Relaxed structures: MoWO6

Biaxial strain was applied to MoWO6 in the (001) plane. Positive strain is tensile. The atoms and the rest of the lattice relaxed, so that the only stress is the imposed one.

MoWO6 (P4mm), -0.8% biaxial strain in the (001) plane, relaxed in PBE (VASP):
{"group": "P4mm", "cell": {"a": 5.288, "c": 4.113}, "sites": [["Mo", "1b", 0.5, 0.5, 0.9164], ["O", "1a", 0, 0, 0.5054], ["O", "1b", 0.5, 0.5, 0.5004], ["O", "4d", 0.2508, 0.2508, 0.9998], ["W", "1a", 0, 0, 0.0785]]}

MoWO6 (P4mm), -1.6% biaxial strain in the (001) plane, relaxed in PBE (VASP):
{"group": "P4mm", "cell": {"a": 5.245, "c": 4.177}, "sites": [["Mo", "1b", 0.5, 0.5, 0.9098], ["O", "1a", 0, 0, 0.5046], ["O", "1b", 0.5, 0.5, 0.501], ["O", "4d", 0.2509, 0.2509, 0.9997], ["W", "1a", 0, 0, 0.0857]]}

MoWO6 (P4mm), -2.4% biaxial strain in the (001) plane, relaxed in PBE (VASP):
{"group": "P4mm", "cell": {"a": 5.203, "c": 4.27}, "sites": [["Mo", "1b", 0.5, 0.5, 0.9029], ["O", "1a", 0, 0, 0.5015], ["O", "1b", 0.5, 0.5, 0.504], ["O", "4d", 0.2509, 0.2509, 0.9996], ["W", "1a", 0, 0, 0.0932]]}

MoWO6 (P4mm), -2.4% biaxial strain in the (001) plane, other dimensions held, relaxed in PBE (VASP):
{"group": "P4mm", "cell": {"a": 5.203, "c": 4.066}, "sites": [["Mo", "1b", 0.5, 0.5, 0.9077], ["O", "1a", 0, 0, 0.5181], ["O", "1b", 0.5, 0.5, 0.4872], ["O", "4d", 0.2511, 0.2511, 0.0001], ["W", "1a", 0, 0, 0.0866]]}
